Computed properties of Sr2Fe2OS2Br2 (I4/mmm)

Sr2Fe2OS2Br2 was built from Sr2Fe2OS2F2 (I4/mmm) by replacing F by Br.

We optimised the atoms and lattice with plane-wave r2SCAN in our DFT code, keeping the symmetry. We then ran PBEsol+SOC (VASP) on the result. For comparison we relaxed it with PBEsol (our DFT code).

Computing times, on virtual CPUs of a shared AMD EPYC server
Method | k-points | One run
r2SCAN (our DFT code) | 7×7×7 | 84 s on 1 CPU
PBEsol (our DFT code) | 7×7×7 | 54 s on 1 CPU
PBEsol+SOC (VASP) | 7×7×7 | not given
r2SCAN+rVV10 (our DFT code) | 7×7×7 | 51 s on 1 CPU
TM (VASP) | 7×7×7 | not given
HSE12 (our DFT code) | 7×7×7 | 43 s on 16 CPUs
HSE06 (our DFT code) | 7×7×7 | 43 s on 16 CPUs
PBEsol+DMFT (w2dynamics) | 8×8×8 | not given
One run is the wall time to compute the 9-atom cell from scratch, at fixed geometry with those k-points, plus any analysis of its bands, orbitals and charges, which differs between methods. DMFT's k-points and times are for primitive cells, which can have fewer atoms, and one run covers its bands and all the iterations of its loop.

A machine-learned potential finds that this structure, once disturbed, distorts and gains at least 154 meV per atom. The formation energy's elemental references include the Br2 molecule and the S8 molecule. Bulk Sr2Fe2OS2Br2 was computed with parallel spins. At its relaxed geometry under PBEsol, the lower of two antiparallel starts ends about 45 meV per magnetic atom higher, and no other order was tried.

Property | r2SCAN | PBEsol | PBEsol+SOC
Formation energy (eV/atom) | −1.498 | −1.234 | n/a
Spin moment per atom (μB) | 0.87 | 0.84 | 0.86
Volume per atom (Å³) | 20.51 | 19.42 | n/a
Bulk modulus (GPa) | n/a | 64 | n/a

It has no band gap in r2SCAN, and the states at the Fermi level are mainly Br p and Fe d. The machine-learned potential MACE-MPA-0 disagrees on the volume per atom, giving 22.09 Å³. Dynamical mean-field theory (PBEsol+DMFT in w2dynamics; U = 7.2 eV and J = 0.82 eV on Fe d; a static U of 3 eV on Br p and 8 eV on O p and 3 eV on S p) describes the paramagnet at 600 K. Such results depend on U and J, and a gap is typically 0.6 eV off. The paramagnet is an insulator, whose states are 41% Fe d just below the gap and 41% just above. It has a gap of about 1.9 eV and unscreened d moments of up to 3.8 μB.

At 0 K, r2SCAN finds no imaginary vibration at the zone centre, though the hybrid HSE06 in our DFT code finds a vibration that is very soft or unstable.

The crystal is tetragonal (I4/mmm). Its primitive cell in extended XYZ format, in Å:
9
Lattice="0 -4.3145 0 -4.3145 0 0 2.1572 -2.1572 -9.9156" pbc="T T T"
O 0 0 0
Br -2.157 -4.314 -4.958
Br 0 -2.157 -4.958
S -2.157 -2.157 -1.611
S 0 -4.314 -8.304
Fe 0 -2.157 0
Fe -2.157 0 0
Sr -2.157 -2.157 -7.112
Sr 0 -4.314 -2.803